Relaxed structures: As4Se3S3

A uniaxial stress strained a sheet of As4Se3S3 along a shortest lattice vector. Positive strain is tensile. The atoms and the rest of the lattice relaxed, so that the only stress is the imposed one.

A sheet of As4Se3S3, +1% uniaxial strain along a shortest lattice vector, relaxed in PBEsol (VASP):
10
Lattice="4.1825 0 0 0 11.67 0 0 0 15.8876" pbc="T T F"
S 2.209 4.647 6.604
S 2.209 9.87 6.604
As 3.687 3.021 7.291
As 3.687 11.496 7.291
Se 0.247 7.259 7.427
S 2.334 1.424 8.265
As 1.686 5.624 8.566
As 1.686 8.893 8.566
Se 0.117 3.938 9.412
Se 0.117 10.58 9.412

A sheet of As4Se3S3, +2% uniaxial strain along a shortest lattice vector, relaxed in PBEsol (VASP):
10
Lattice="4.224 0 0 0 11.6429 0 0 0 15.8876" pbc="T T F"
S 2.233 4.641 6.609
S 2.233 9.843 6.609
As 3.717 3.018 7.285
As 3.717 11.465 7.285
Se 0.258 7.242 7.44
S 2.365 1.421 8.253
As 1.695 5.606 8.572
As 1.695 8.877 8.572
Se 0.122 3.923 9.407
Se 0.122 10.561 9.407

A sheet of As4Se3S3, +4% uniaxial strain along a shortest lattice vector, relaxed in PBEsol (VASP):
10
Lattice="4.3068 0 0 0 11.5861 0 0 0 15.8876" pbc="T T F"
S 2.283 4.635 6.62
S 2.283 9.778 6.62
As 3.777 3.016 7.264
As 3.777 11.398 7.264
Se 0.277 7.207 7.482
S 2.426 1.414 8.216
As 1.714 5.565 8.593
As 1.714 8.848 8.593
Se 0.13 3.883 9.393
Se 0.13 10.53 9.393

A sheet of As4Se3S3, +4% uniaxial strain along a shortest lattice vector, other dimensions held, relaxed in PBEsol (VASP):
10
Lattice="4.3068 0 0 0 11.6977 0 0 0 15.8876" pbc="T T F"
S 2.279 4.66 6.619
S 2.279 9.893 6.619
As 3.773 3.042 7.275
As 3.773 11.51 7.275
Se 0.29 7.276 7.467
S 2.436 1.427 8.236
As 1.714 5.618 8.58
As 1.714 8.934 8.58
Se 0.128 3.94 9.393
Se 0.128 10.613 9.393
